Relaxed structures: SrScPt2Zn

One point defect at a time was put into SrScPt2Zn: Pt interstitial; O interstitial. The perfect cell has 25 atoms. Its lattice was held, and the atoms relaxed.

SrScPt2Zn (I-4m2), relaxed in PBEsol:
{"group": "I-4m2", "cell": {"a": 4.174, "c": 11.862}, "sites": [["Pt", "4e", 0, 0, 0.3875], ["Sc", "2d", 0, 0.5, 0.75], ["Sr", "2a", 0, 0, 0], ["Zn", "2c", 0, 0.5, 0.25]]}

A neutral Pt interstitial in SrScPt2Zn (I-4m2), 25-atom cell, relaxed in r2SCAN:
26
Lattice="-2.1063 6.3189 -5.9712 6.3189 2.1063 -5.9712 2.1063 -6.3189 -5.9712" pbc="T T T"
Sc 4.212 1.996 -15.11
Zn 6.35 0.048 -14.845
Pt 4.213 4.213 -13.838
Pt 6.267 2.181 -13.354
Sr 4.182 0.044 -12.014
Sr 4.213 4.213 -11.159
Pt 6.319 -2.106 -10.78
Pt 2.134 -2.096 -10.6
Pt 2.079 2.096 -10.6
Pt 1.998 6.232 -10.648
Zn 4.178 -2.085 -9.147
Sc 6.319 0.11 -9.139
Zn 0.035 2.085 -9.147
Sc 2.106 0 -8.947
Zn 4.181 2.058 -8.874
Sc 1.977 4.206 -8.875
Pt 4.265 -0.074 -7.383
Pt 4.213 4.213 -7.42
Pt 4.314 -4.1 -7.324
Pt -0.102 4.1 -7.324
Sr 2.099 -2.086 -6.042
Sr 2.114 2.086 -6.042
Pt 0.109 0.087 -4.677
Zn 2.106 0 -2.874
Sc 0.129 2.113 -2.903
Sr 0.03 -0.044 -0.071

A neutral Pt interstitial in SrScPt2Zn (I-4m2), 25-atom cell, relaxed in PBEsol (doubtful: a reported test of magnetic order or of stability may not show what is said of it):
26
Lattice="-2.0868 6.2603 -5.931 6.2603 2.0868 -5.931 2.0868 -6.2603 -5.931" pbc="T T T"
Sc 4.167 1.976 -15.02
Zn 6.281 0.056 -14.747
Pt 4.174 4.174 -13.727
Pt 6.194 2.183 -13.253
Sr 4.149 0.045 -11.938
Sr 4.174 4.174 -11.062
Pt 6.26 -2.087 -10.704
Pt 1.967 6.165 -10.58
Pt 2.1 -2.067 -10.539
Pt 2.074 2.067 -10.539
Zn 4.139 -2.062 -9.104
Sc 6.267 0.111 -9.089
Zn 0.035 2.062 -9.104
Sc 2.087 0 -8.879
Zn 4.152 2.031 -8.816
Sc 1.956 4.157 -8.814
Pt 4.174 4.174 -7.366
Pt 4.287 -4.042 -7.269
Pt 4.24 -0.096 -7.322
Pt -0.114 4.042 -7.269
Sr 2.077 -2.071 -6.004
Sr 2.097 2.071 -6.004
Pt 0.119 0.096 -4.65
Sc 0.131 2.103 -2.883
Zn 2.087 0 -2.833
Sr 0.024 -0.045 -0.076

A neutral O interstitial in SrScPt2Zn (I-4m2), 25-atom cell, relaxed in r2SCAN:
26
Lattice="-2.1063 6.3189 -5.9712 6.3189 2.1063 -5.9712 2.1063 -6.3189 -5.9712" pbc="T T T"
Zn 6.31 0.004 -14.98
Sc 4.21 2.214 -14.844
Sr 4.236 0.007 -11.924
Sr 4.213 4.213 -11.932
Pt 6.319 -2.106 -10.81
Pt 2.153 -2.098 -10.586
Pt 2.059 2.098 -10.586
Pt 2.08 6.365 -10.583
Sc 2.106 0 -8.972
Zn 4.222 2.102 -9.008
Sc 2.116 4.243 -9
Sc 6.322 -0.108 -8.873
Zn 4.067 -2.12 -8.78
Zn 0.145 2.12 -8.78
O 6.319 -2.106 -8.463
Pt 4.213 4.213 -7.402
Pt 4.152 -4.299 -7.281
Pt 0.062 -0.078 -7.288
Pt 4.151 0.078 -7.288
Pt 0.061 4.299 -7.281
Sr 2.105 -2.123 -5.967
Sr 2.108 2.123 -5.967
Sr 6.296 2.099 -5.953
Pt 0.026 -0.046 -4.611
Zn 2.106 0 -2.983
Sc -0.01 2.075 -3.029

A neutral O interstitial in SrScPt2Zn (I-4m2), 25-atom cell, relaxed in PBEsol:
26
Lattice="-2.0868 6.2603 -5.931 6.2603 2.0868 -5.931 2.0868 -6.2603 -5.931" pbc="T T T"
Zn 6.255 -0.001 -14.878
Sc 4.17 2.179 -14.746
Sr 4.197 0.007 -11.84
Sr 4.174 4.174 -11.848
Pt 6.26 -2.087 -10.713
Pt 2.132 -2.081 -10.52
Pt 2.041 2.081 -10.52
Pt 2.062 6.304 -10.521
Sc 2.087 0 -8.914
Zn 4.179 2.088 -8.947
Sc 2.097 4.206 -8.935
Sc 6.263 -0.092 -8.815
Zn 4.037 -2.101 -8.737
Zn 0.137 2.101 -8.737
O 6.26 -2.087 -8.406
Pt 4.174 4.174 -7.33
Pt 4.115 -4.263 -7.226
Pt 0.061 -0.08 -7.236
Pt 4.112 0.08 -7.236
Pt 0.058 4.263 -7.226
Sr 2.09 -2.103 -5.93
Sr 2.084 2.103 -5.93
Sr 6.237 2.08 -5.909
Pt 0.024 -0.044 -4.59
Zn 2.087 0 -2.97
Sc -0.01 2.054 -3.004
